Relaxed structures: RhPt3Pd3

One point defect at a time was put into RhPt3Pd3: Rh vacancy; Pd vacancy; Pd-on-Pt antisite. The perfect cell has 28 atoms. Its lattice was held, and the atoms relaxed.

RhPt3Pd3 (R-3), relaxed in PBEsol:
{"group": "R-3", "cell": {"a": 7.258, "c": 13.425}, "sites": [["Pd", "18f", 0.0486, 0.2377, 0.4155], ["Pt", "18f", 0.0496, 0.2394, 0.9156], ["Rh", "6c", 0, 0, 0.2487]]}

A neutral Rh vacancy in RhPt3Pd3 (R-3), 28-atom cell, relaxed in r2SCAN:
{"group": "R3", "cell": {"a": 7.308, "c": 27.018}, "sites": [["Pd", "9b", 0.0478, 0.8122, 0.7933], ["Pd", "9b", 0.0503, 0.8126, 0.292], ["Pd", "9b", 0.1393, 0.4222, 0.8748], ["Pd", "9b", 0.1455, 0.4296, 0.3751], ["Pt", "9b", 0.0487, 0.8045, 0.5421], ["Pt", "9b", 0.0509, 0.8117, 0.0414], ["Pt", "9b", 0.1441, 0.4267, 0.1252], ["Pt", "9b", 0.149, 0.4302, 0.623], ["Rh", "3a", 0, 0, 0.1247], ["Rh", "3a", 0, 0, 0.3761], ["Rh", "3a", 0, 0, 0.6229]]}

A neutral Rh vacancy in RhPt3Pd3 (R-3), 28-atom cell, relaxed in PBEsol:
{"group": "R3", "cell": {"a": 7.258, "c": 26.851}, "sites": [["Pd", "9b", 0.0477, 0.812, 0.7932], ["Pd", "9b", 0.0496, 0.8118, 0.2919], ["Pd", "9b", 0.1396, 0.4226, 0.8747], ["Pd", "9b", 0.1452, 0.4295, 0.375], ["Pt", "9b", 0.0491, 0.8052, 0.5421], ["Pt", "9b", 0.0506, 0.8114, 0.0415], ["Pt", "9b", 0.1435, 0.4267, 0.1252], ["Pt", "9b", 0.1481, 0.4301, 0.6231], ["Rh", "3a", 0, 0, 0.1247], ["Rh", "3a", 0, 0, 0.376], ["Rh", "3a", 0, 0, 0.6232]]}

A neutral Pd vacancy in RhPt3Pd3 (R-3), 28-atom cell, relaxed in r2SCAN:
27
Lattice="-7.3081 0 0 -3.6541 -6.329 0 -3.6541 -2.1097 9.0059" pbc="T T T"
Rh -7.319 -4.214 1.119
Pd -4.707 -3.314 1.132
Pd -2.102 -2.428 1.106
Pt -6.808 -1.527 1.121
Pd -4.173 -0.604 1.101
Pt -5.231 -6.011 1.159
Pt -9.914 -5.131 1.157
Rh -10.983 -6.325 3.378
Pt -8.357 -5.415 3.369
Pt -5.712 -4.557 3.417
Pt -7.815 -2.712 3.382
Pd -5.218 -1.798 3.401
Pd -2.622 -0.941 3.404
Pd -3.169 -3.67 3.489
Pd -12.009 -7.465 5.603
Pd -9.451 -6.603 5.598
Pt -6.776 -5.701 5.641
Pt -6.166 -3.053 5.639
Pt -8.888 -3.905 5.65
Rh -3.636 -2.146 5.658
Pd -12.513 -5.982 7.843
Pd -9.934 -5.12 7.847
Rh -7.313 -4.214 7.843
Pt -4.688 -3.326 7.829
Pd -10.438 -7.837 7.875
Pt -7.823 -6.917 7.856
Pt -9.387 -2.401 7.853

A neutral Pd vacancy in RhPt3Pd3 (R-3), 28-atom cell, relaxed in PBEsol:
27
Lattice="-7.2578 0 0 -3.6289 -6.2855 0 -3.6289 -2.0952 8.9503" pbc="T T T"
Pt -5.195 -5.971 1.146
Pt -9.846 -5.092 1.146
Rh -7.267 -4.187 1.115
Pd -4.671 -3.291 1.124
Pd -2.084 -2.407 1.101
Pt -6.757 -1.514 1.117
Pd -4.146 -0.599 1.097
Rh -10.903 -6.283 3.355
Pt -8.302 -5.382 3.351
Pt -5.675 -4.522 3.39
Pt -7.764 -2.694 3.361
Pd -5.181 -1.79 3.382
Pd -2.6 -0.928 3.381
Pd -3.144 -3.639 3.458
Pd -11.923 -7.422 5.57
Pd -9.381 -6.558 5.567
Pt -6.726 -5.666 5.606
Pt -8.833 -3.881 5.614
Pt -6.135 -3.03 5.603
Rh -3.615 -2.124 5.62
Pd -10.367 -7.782 7.826
Pt -7.771 -6.869 7.809
Pd -12.427 -5.948 7.799
Pd -9.867 -5.084 7.804
Rh -7.26 -4.186 7.797
Pt -4.658 -3.304 7.782
Pt -9.324 -2.386 7.805

A neutral Pd-on-Pt antisite in RhPt3Pd3 (R-3), 28-atom cell, relaxed in r2SCAN:
28
Lattice="-7.3081 0 0 -3.6541 -6.329 0 -3.6541 -2.1097 9.0059" pbc="T T T"
Pt -5.223 -6.017 1.141
Pt -9.905 -5.134 1.142
Rh -7.308 -4.219 1.14
Pd -4.701 -3.303 1.106
Pd -2.098 -2.421 1.105
Pt -6.801 -1.513 1.136
Pd -4.166 -0.606 1.108
Rh -10.965 -6.33 3.352
Pt -8.355 -5.421 3.37
Pt -5.735 -4.532 3.357
Pd -3.138 -3.622 3.388
Pt -7.817 -2.707 3.362
Pd -5.213 -1.798 3.396
Pd -2.608 -0.92 3.4
Pd -12.01 -7.527 5.617
Pd -9.401 -6.636 5.613
Pt -6.795 -5.733 5.645
Pd -11.474 -4.827 5.616
Pt -6.245 -3.015 5.645
Rh -3.651 -2.114 5.643
Pt -8.871 -3.906 5.65
Pd -10.452 -7.822 7.9
Pd -7.826 -6.923 7.87
Pd -12.531 -6.029 7.896
Pd -9.915 -5.127 7.896
Rh -7.299 -4.207 7.857
Pt -4.717 -3.307 7.863
Pt -9.406 -2.425 7.869

A neutral Pd-on-Pt antisite in RhPt3Pd3 (R-3), 28-atom cell, relaxed in PBEsol:
28
Lattice="-7.2578 0 0 -3.6289 -6.2855 0 -3.6289 -2.0952 8.9503" pbc="T T T"
Pt -5.187 -5.975 1.132
Pt -9.837 -5.095 1.133
Rh -7.257 -4.19 1.132
Pd -4.667 -3.283 1.101
Pd -2.082 -2.402 1.099
Pt -6.752 -1.503 1.128
Pd -4.14 -0.602 1.102
Rh -10.889 -6.286 3.334
Pt -8.3 -5.385 3.349
Pt -5.696 -4.5 3.338
Pt -7.765 -2.688 3.342
Pd -3.116 -3.595 3.368
Pd -5.179 -1.787 3.373
Pd -2.591 -0.911 3.377
Pd -11.927 -7.476 5.583
Pd -9.336 -6.59 5.58
Pt -6.748 -5.695 5.61
Pd -11.397 -4.794 5.581
Pt -8.812 -3.881 5.614
Pt -6.204 -2.994 5.61
Rh -3.627 -2.099 5.607
Pd -10.378 -7.771 7.849
Pd -7.772 -6.876 7.821
Pd -12.444 -5.987 7.846
Pd -9.846 -5.092 7.847
Rh -7.251 -4.181 7.812
Pt -4.682 -3.285 7.816
Pt -9.339 -2.407 7.82
